Relaxed structures: Mg2Zn3CdSe4Te2

In Mg2Zn3CdSe4Te2, every Mg atom was replaced by Be or Ca. Each began in the structure of Mg2Zn3CdSe4Te2, and the atoms and the lattice relaxed within its symmetry.

Mg2Zn3CdSe4Te2 (P1), relaxed in r2SCAN:
12
Lattice="7.0044 -2.1269 -0.0073 4.4513 2.1257 5.4106 -2.5523 -4.2523 5.4182" pbc="T T T"
Zn 3.718 -0.005 1.908
Se 1.293 -0.115 2.262
Zn 0.588 -2.131 3.529
Se 5.152 -4.253 3.994
Se 4.995 0.001 4.003
Mg -2.381 -4.248 5.374
Mg 4.567 -2.13 5.372
Te 1.802 -2.133 5.898
Te 8.921 0.008 5.97
Zn 8.224 -2.121 7.335
Se 5.768 -2.015 7.662
Cd 5.045 -4.251 8.922

Be2Zn3CdSe4Te2 (P1), relaxed in PBEsol:
12
Lattice="6.6957 -2.0047 -0.03 4.2369 2.0024 5.1142 -2.4569 -4.0053 5.1437" pbc="T T T"
Zn 3.602 0.011 1.83
Se 1.173 -0.096 1.936
Zn 0.476 -2.01 3.299
Se 4.816 -4.016 4.002
Se 4.678 0.008 4.01
Be -2.324 -4.012 5.141
Be 4.331 -1.996 5.096
Te 1.915 -2.011 5.504
Te 8.707 0.009 5.589
Zn 7.875 -2.014 6.957
Se 5.413 -1.91 7.03
Cd 4.727 -4.003 8.431

Ca2Zn3CdSe4Te2 (P1), relaxed in PBEsol:
12
Lattice="6.7732 -2.1364 -0.0457 4.0422 1.3831 5.4751 -2.5641 -4.4943 6.3382" pbc="T T T"
Zn 3.576 -0.585 1.971
Se 1.199 -0.891 2.409
Cd 7.209 -0.82 3.667
Se 4.802 0.084 3.908
Zn 0.324 -2.641 4.034
Se 4.838 -3.937 4.274
Ca 4.086 -1.658 6.004
Te 8.528 -1.211 6.074
Ca 4.758 -5.688 6.489
Te 1.333 -3.101 6.46
Zn 7.569 -3.062 7.786
Se 5.175 -3.237 8.226
